Computed properties of Al2GaAs3 (R3)

Al2GaAs3 was built from In2GaP3 (R3; itself made from InP by substitution) by replacing In by Al, then replacing P by As.

Our DFT code relaxed the cell in r2SCAN, with our DFT code's soft PAW datasets, plane waves to 500 eV, Gaussian smearing of 0.02 eV. That geometry also served for the hybrid HSE06 (our DFT code). A copy was also relaxed with PBEsol (our DFT code).

Computing times, on virtual CPUs of a shared AMD EPYC server
Method | k-points | One run
r2SCAN (our DFT code) | 5×5×5 | 92 s on 1 CPU
PBEsol (our DFT code) | 5×5×5 | 53 s on 1 CPU
r2SCAN+D3(BJ) (our DFT code) | 5×5×5 | 59 s on 1 CPU
LMBJ (VASP) | 5×5×5 | not given
HSE06 (our DFT code) | 3×3×3 | 41 s on 2 CPUs
DD-RSH-CAM (our DFT code) | 3×3×3 | 55 s on 2 CPUs
One run is the wall time to compute the 12-atom cell from scratch, at fixed geometry with those k-points, plus any analysis of its bands, orbitals and charges, which differs between methods. One run of DD-RSH-CAM (our DFT code) leaves out the run for its permittivity.

The crystal is trigonal, R3 (No. 146, hexagonal axes), with a = 6.931 Å, c = 19.772 Å. Its sites are As 3a (0, 0, 0.3751), 9b (0.3334, 0, 0.2086), 3a (0, 0, 0.0417), 3a (0, 0, 0.7082); Ga 3a (0, 0, 0.1663), 3a (0, 0, 0.8329); Al 3a (0, 0, 0.4996), 9b (0.0004, 0.3334, 0.0001).

Property | r2SCAN | HSE06 | PBEsol
Band gap (eV) | 1.55 | 1.89 | 1.03
Formation energy (eV/atom) | −0.565 | n/a | −0.389
Volume per atom (Å³) | 22.85 | n/a | 22.78
Mean static permittivity | 11.1 | n/a | n/a
Bulk modulus (GPa) | n/a | n/a | 71

In r2SCAN the gap is direct; the valence edge is mainly As p; the conduction edge is mainly Ga s and As s.

At 0 K, r2SCAN finds no imaginary vibration at the zone centre.